Relaxed structures: TiNiGe2

Films of TiNiGe2 with (100) faces were cut to different thicknesses. Each has the bulk's composition, and bare surfaces. Indices refer to the conventional cell of the ordered crystal (Pmn21). The in-plane lattice was held at the bulk's, and all atoms relaxed.

The (100) surface of TiNiGe2 (Pmn21), 5.8 Å film, relaxed in PBEsol (GPAW):
12
Lattice="5.7633 0 0 0 5.1316 0 0 0 16.8717" pbc="T T F"
Ge 4.179 3.209 6.27
Ge 0.877 4.48 6.28
Ni 0.619 2.01 6.669
Ti 3.418 0.589 6.79
Ge 1.492 0.642 8.436
Ge 4.835 1.94 8.436
Ti 2.329 3.234 8.436
Ni 5.116 4.397 8.436
Ti 3.418 0.589 10.082
Ni 0.619 2.01 10.202
Ge 4.179 3.209 10.602
Ge 0.877 4.48 10.592
